Relaxed structures: SrMn2F6

In SrMn2F6, every Sr atom was replaced by Ba or Pb. Each began in the structure of SrMn2F6, and the atoms and the lattice relaxed within its symmetry.

SrMn2F6 (P-31m), spin-polarized, relaxed in PBEsol (VASP):
{"group": "P-31m", "cell": {"a": 5.517, "c": 5.145}, "sites": [["F", "6k", 0, 0.3557, 0.28], ["Mn", "2d", "1/3", "2/3", 0.5], ["Sr", "1a", 0, 0, 0]]}

BaMn2F6 (P-31m), held on the lattice of SrMn2F6, spin-polarized, relaxed in PBEsol (VASP):
{"group": "P-31m", "cell": {"a": 5.517, "c": 5.145}, "sites": [["Ba", "1a", 0, 0, 0], ["F", "6k", 0, 0.3782, 0.2757], ["Mn", "2d", "1/3", "2/3", 0.5]]}
